Relaxed structures: HfSiS

One point defect at a time was put into strained HfSiS: Si vacancy; S vacancy; Si interstitial. The perfect cell has 24 atoms. Its lattice was held, and the atoms relaxed.

HfSiS (P4/nmm), under -1% of biaxial strain in the (001) plane, relaxed in PBEsol (GPAW):
{"group": "P4/nmm", "origin": 2, "cell": {"a": 3.468, "c": 7.986}, "sites": [["Hf", "2c", 0.25, 0.25, 0.2691], ["S", "2c", 0.25, 0.25, 0.6191], ["Si", "2a", 0.25, 0.75, 0]]}

A neutral Si vacancy in HfSiS (P4/nmm), under -1% of biaxial strain in the (001) plane, 24-atom cell, relaxed in PBEsol (GPAW):
{"group": "I-4m2", "cell": {"a": 6.936, "c": 15.972}, "sites": [["Hf", "8i", 0, 0.2508, 0.8656], ["Hf", "8i", 0, 0.2578, 0.3649], ["S", "8i", 0, 0.2465, 0.6881], ["S", "8i", 0, 0.2491, 0.1915], ["Si", "2a", 0, 0, 0], ["Si", "4f", 0, 0.5, 0.5004], ["Si", "8g", 0.2418, 0.2418, 0.5]]}

A neutral S vacancy in HfSiS (P4/nmm), under -1% of biaxial strain in the (001) plane, 24-atom cell, relaxed in PBEsol (GPAW):
{"group": "I4mm", "cell": {"a": 6.936, "c": 15.972}, "sites": [["Hf", "2a", 0, 0, 0.1352], ["Hf", "2a", 0, 0, 0.6347], ["Hf", "4b", 0, 0.5, 0.1352], ["Hf", "8c", 0.2484, 0.2484, 0.8645], ["S", "2a", 0, 0, 0.8085], ["S", "4b", 0, 0.5, 0.3098], ["S", "8c", 0.2464, 0.2464, 0.1928], ["Si", "8d", 0, 0.2488, 0.4986], ["Si", "8d", 0, 0.2504, 0.9997]]}

A neutral Si interstitial in HfSiS (P4/nmm), under -1% of biaxial strain in the (001) plane, 24-atom cell, relaxed in PBEsol (GPAW):
{"group": "I4mm", "cell": {"a": 6.936, "c": 15.972}, "sites": [["Hf", "2a", 0, 0, 0.1295], ["Hf", "2a", 0, 0, 0.6287], ["Hf", "4b", 0, 0.5, 0.14], ["Hf", "8c", 0.2476, 0.2476, 0.8655], ["S", "2a", 0, 0, 0.2895], ["S", "2a", 0, 0, 0.8037], ["S", "4b", 0, 0.5, 0.312], ["S", "8c", 0.2487, 0.2487, 0.6915], ["Si", "2a", 0, 0, 0.429], ["Si", "8d", 0, 0.2467, 0.9989], ["Si", "8d", 0, 0.2749, 0.5068]]}
